Relaxed structures: Ti5Al2C3

In Ti5Al2C3, every Ti atom was replaced by Zr, Nb or Hf. Each began in the structure of Ti5Al2C3, and the atoms and the lattice relaxed within its symmetry.

Hf5Al2C3 (R-3m), relaxed in PBEsol:
{"group": "R-3m", "cell": {"a": 3.255, "c": 50.694}, "sites": [["Al", "6c", 0, 0, 0.4036], ["C", "3a", 0, 0, 0], ["C", "6c", 0, 0, 0.1395], ["Hf", "3b", 0, 0, 0.5], ["Hf", "6c", 0, 0, 0.2169], ["Hf", "6c", 0, 0, 0.3089]]}

Hf5Al2C3 (R-3m), held on the lattice of Ti5Al2C3, relaxed in PBEsol:
{"group": "R-3m", "cell": {"a": 3.045, "c": 48.214}, "sites": [["Al", "6c", 0, 0, 0.4033], ["C", "3a", 0, 0, 0], ["C", "6c", 0, 0, 0.1389], ["Hf", "3b", 0, 0, 0.5], ["Hf", "6c", 0, 0, 0.2191], ["Hf", "6c", 0, 0, 0.3076]]}
